Relaxed structures: SrAlSiN3

In SrAlSiN3, a fraction x of the N atoms was replaced by P. Every composition used one cell of 12 atoms with 6 of these sites, and the atoms and the lattice relaxed.

SrAlSiN3 (P21), relaxed in vdW-DF2 (SIESTA):
{"group": "P2_1", "cell": {"a": 5.851, "b": 5.288, "c": 5.852, "beta": 119.43}, "sites": [["Al", "2a", 0.4756, 0.4802, 0.8269], ["N", "2a", 0.1412, 0.6531, 0.5993], ["N", "2a", 0.2736, 0.0042, 0.2904], ["N", "2a", 0.3877, 0.1303, 0.8342], ["Si", "2a", 0.1701, 0.9869, 0.5261], ["Sr", "2a", 0.183, 0.5007, 0.1858]]}

Sr2Al2Si2PN5 (P1), relaxed in PBEsol (our DFT code):
12
Lattice="6.095 0.1791 0.1562 0.163 5.4389 -0.1485 -2.8598 -0.2306 4.8936" pbc="T T T"
Sr 0.797 2.732 0.716
Al 2.8 5.345 0.692
N 3.227 3.487 0.968
N 0.848 0.181 1.35
N 4.089 0.875 1.945
Si 3.618 2.534 2.363
Si -0.431 0.126 2.491
P -0.785 3.508 3.023
N 2.506 2.518 3.666
Sr 2.793 5.331 3.887
N 0.052 0.647 4.118
Al 0.795 2.379 4.26

Sr2Al2Si2P3N3 (P1), relaxed in PBEsol (our DFT code):
12
Lattice="6.3205 -0.1939 -0.3761 -0.1747 5.5887 0.0909 -3.4356 0.1837 5.9006" pbc="T T T"
P 3.293 3.365 0.634
Al 2.893 0.047 0.773
Sr 0.316 3.101 1.312
P 0.633 0.308 1.596
N 4.035 0.645 2.258
Si 3.765 2.416 2.545
Si -1.081 5.445 3.35
N -1.191 3.623 3.457
P 2.203 2.92 4.022
Sr 2.183 0.123 4.32
Al -0.085 2.5 4.517
N -0.443 0.655 4.772

Sr2Al2Si2P3N3 (P1), relaxed in vdW-DF2 (SIESTA):
12
Lattice="6.5236 -0.1595 -0.3825 -0.1455 5.757 0.0797 -3.5427 0.1536 6.0545" pbc="T T T"
P 3.365 3.468 0.668
Al 2.998 0.022 0.788
Sr 0.34 3.171 1.337
P 0.635 0.295 1.583
N 4.161 0.69 2.313
Si 3.898 2.537 2.622
Si -1.066 5.619 3.423
N -1.204 3.709 3.552
P 2.292 3.015 4.151
Sr 2.302 0.136 4.407
Al -0.062 2.585 4.658
N -0.431 0.686 4.891

Sr2Al2Si2P5N (P1), unstable to distortion according to a learned potential, relaxed in PBEsol (our DFT code):
12
Lattice="6.565 0.277 -0.2349 0.2493 6.0446 -0.1649 -3.4312 -0.2964 6.3364" pbc="T T T"
P 3.637 3.792 0.809
Al 3.218 6.086 1.013
Sr 0.625 3.325 1.182
P 0.613 0.346 1.556
N 4.148 0.912 2.42
Si 3.936 2.661 2.687
Si -0.635 5.918 2.986
P -1.096 3.816 3.732
P 2.641 3.126 4.43
Sr 2.862 0.08 4.671
Al 0.453 2.668 4.995
P -0.223 0.462 5.22

SrAlSiP3 (P21), relaxed in PBEsol (our DFT code):
{"group": "P2_1", "cell": {"a": 6.957, "b": 6.251, "c": 7.21, "beta": 118.04}, "sites": [["Al", "2a", 0.1825, 0.0289, 0.5146], ["P", "2a", 0.1686, 0.3839, 0.6085], ["P", "2a", 0.235, 0.9589, 0.2215], ["P", "2a", 0.4175, 0.8777, 0.8426], ["Si", "2a", 0.4847, 0.5251, 0.8389], ["Sr", "2a", 0.1732, 0.4701, 0.1995]]}

SrAlSiP3 (P21), relaxed in vdW-DF2 (SIESTA):
{"group": "P2_1", "cell": {"a": 7.232, "b": 6.469, "c": 7.371, "beta": 118.54}, "sites": [["Al", "2a", 0.1803, 0.0288, 0.5159], ["P", "2a", 0.1676, 0.3868, 0.5934], ["P", "2a", 0.2366, 0.9562, 0.2233], ["P", "2a", 0.4287, 0.8768, 0.8436], ["Si", "2a", 0.4832, 0.5216, 0.8348], ["Sr", "2a", 0.1747, 0.4745, 0.1901]]}
